Orthorhombic TiNiGe3 from first principles

The starting structure is that of ScNiSi3 (Cmmm), with Si replaced by Ge, and Sc replaced by Ti.

Method
VASP relaxed the atoms and the lattice in PBE, with PBE PAW potentials (Ti_pv, Ni_pv, Ge_d), a 520 eV cutoff, Gaussian smearing of 0.1 eV and 7×7×7 k-points along the computed cell's own vectors. The spins are collinear and spin–orbit coupling is left out, so no moment has an orbital part. An atom's moment is the part within a sphere round it, so the atoms' moments needn't add up to the cell's.

Computing times, on virtual CPUs of a shared Intel Xeon server
Method | k-points | Work | Runs | Total CPU time
PBE (VASP) | 7×7×7 | 1 cell of 10 atoms, relaxed | 9 | 5.2 h
A total includes any relaxation, mostly from another method's geometry, and further runs for band edges, spin states, other properties or references, whose cells and meshes can differ.

A machine-learned potential finds that the relaxed structure, once disturbed, distorts and gains about 89 meV per atom or more. The PBE formation energy is against the pure elements, each relaxed by the same method, and has no fitted corrections. In a test on known compounds, such values lay typically 0.05 eV per atom from measured enthalpies, and over 0.18 in one case of ten. It doesn't show whether the crystal is stable against other compounds.

Structure
The crystal is orthorhombic (Cmmm). Its 10-atom cell in fractional coordinates:
a, b, c = 3.852, 4.11, 10.623 Å; α, β, γ = 78.84°, 90°, 90°
Ti 0 0.174 0.652
Ti 0 0.826 0.348
Ni 0.5 0.6154 0.7691
Ni 0.5 0.3846 0.2309
Ge 0.5 0.7208 0.5584
Ge 0 0.4409 0.1181
Ge 0.5 0.2792 0.4416
Ge 0 0.5591 0.8819
Ge 0.5 0.9383 0.1234
Ge 0.5 0.0617 0.8766

Spin moments in μB, in the same order of atoms:
PBE: 0.00 0.00 0.00 0.00 0.00 0.00 0.00 0.00 0.00 0.00

Results
Net spin moment of the 10-atom cell: PBE gives 0.00 μB
Formation energy: PBE gives −0.161 eV/atom
Volume: PBE gives 16.50 Å³ per atom

In PBE the state given has no atom with a moment of 0.1 μB or more, and no gap or one of under 0.1 eV. Its spins started with sizes of 1.5 μB on Ni. The crystal was first relaxed from a start with parallel spins, and two other patterns of signs were then tried at that geometry. Both ended with much the same moments as the first. An order that wasn't tried may lie lower. The relaxation kept the symmetry of the atoms and their starting spins. Any distortions of under 0.02 Å were then averaged out.